Relaxed structures: TaWS4

Sheets with different numbers of (100) layers were taken from layered TaWS4, stacked as in the bulk. Indices refer to the conventional cell of the ordered crystal (Cm). On the hexagonal axes of the simpler crystal in which Ta and W aren't told apart, (100) is of the type {0001}. Each sheet stands free in vacuum, and its atoms and in-plane lattice relaxed.

TaWS4 (Cm), relaxed in r2SCAN+D3(BJ)-ATM:
{"group": "Cm", "cell": {"a": 12.388, "b": 3.255, "c": 5.65, "beta": 98.84}, "sites": [["S", "2a", 0.1259, 0, 0.7049], ["S", "2a", 0.1285, 0.5, 0.2136], ["S", "2a", 0.3737, 0, 0.1277], ["S", "2a", 0.3762, 0.5, 0.6207], ["Ta", "2a", 0.0009, 0, 0.0048], ["W", "2a", 0.001, 0.5, 0.4969]]}

A sheet of TaWS4 (Cm), 1 layer, relaxed in PBE+D3(BJ):
6
Lattice="5.632 0 0 0 3.2455 0 0 0 16.1437" pbc="T T F"
S 3.729 0 6.524
S 0.961 1.623 6.499
Ta 0.02 0 8.071
W 2.802 1.623 8.071
S 3.729 0 9.617
S 0.961 1.623 9.642

A sheet of TaWS4 (Cm), 1 layer, relaxed in r2SCAN+D3(BJ)-ATM:
6
Lattice="5.6565 0 0 0 3.2587 0 0 0 16.1437" pbc="T T F"
S 3.746 0 6.542
S 0.964 1.629 6.513
Ta 0.026 0 8.071
W 2.81 1.629 8.071
S 3.746 0 9.599
S 0.964 1.629 9.629

A sheet of TaWS4 (Cm), 2 layers, relaxed in PBE+D3(BJ):
12
Lattice="5.6225 0 0 0 3.2395 0 0 0 22.0608" pbc="T T F"
S 3.721 0 6.514
S 0.961 1.62 6.487
Ta 0.018 0 8.062
W 2.798 1.62 8.068
S 3.726 0 9.608
S 0.958 1.62 9.631
S 0.008 0 12.429
S 2.777 1.62 12.45
W 1.849 0 13.989
Ta 4.692 1.62 13.996
S 2.772 1.62 15.544
S 0.012 0 15.573

A sheet of TaWS4 (Cm), 2 layers, relaxed in r2SCAN+D3(BJ)-ATM:
12
Lattice="5.654 0 0 0 3.2566 0 0 0 22.0608" pbc="T T F"
S 3.745 0 6.437
S 0.966 1.628 6.406
Ta 0.025 0 7.966
W 2.81 1.628 7.97
S 3.748 0 9.495
S 0.963 1.628 9.522
S 0.006 0 12.536
S 2.791 1.628 12.564
W 1.853 0 14.088
Ta 4.724 1.628 14.092
S 2.788 1.628 15.621
S 0.009 0 15.653

A sheet of TaWS4 (Cm), 4 layers, relaxed in PBE+D3(BJ):
24
Lattice="5.6182 0 0 0 3.2362 0 0 0 33.8951" pbc="T T F"
S 3.716 0 6.501
S 0.959 1.618 6.473
Ta 0.016 0 8.05
W 2.794 1.618 8.057
S 3.722 0 9.598
S 0.954 1.618 9.62
S 0.009 0 12.415
S 2.771 1.618 12.439
W 1.846 0 13.984
Ta 4.685 1.618 13.984
S 2.772 1.618 15.53
S 0.008 0 15.556
S 4.68 1.618 18.341
S 1.826 0 18.364
Ta 3.739 0 19.909
W 0.9 1.618 19.907
S 1.825 0 21.456
S 4.682 1.618 21.482
S 3.731 0 24.272
S 0.882 1.618 24.294
W 5.571 0 25.832
Ta 2.795 1.618 25.84
S 3.737 0 27.419
S 0.876 1.618 27.389

A sheet of TaWS4 (Cm), 4 layers, relaxed in r2SCAN+D3(BJ)-ATM:
24
Lattice="5.6527 0 0 0 3.2558 0 0 0 33.8951" pbc="T T F"
S 3.742 0 6.233
S 0.964 1.628 6.202
Ta 0.024 0 7.762
W 2.807 1.628 7.767
S 3.746 0 9.292
S 0.961 1.628 9.319
S 0.008 0 12.329
S 2.789 1.628 12.358
W 1.853 0 13.886
Ta 4.721 1.628 13.886
S 0.008 0 15.445
S 2.789 1.628 15.415
S 4.708 1.628 18.45
S 1.837 0 18.478
Ta 3.769 0 20.005
W 0.901 1.628 20.005
S 1.837 0 21.535
S 4.709 1.628 21.565
S 3.753 0 24.573
S 0.885 1.628 24.601
W 5.599 0 26.124
Ta 2.816 1.628 26.129
S 3.756 0 27.691
S 0.881 1.628 27.658
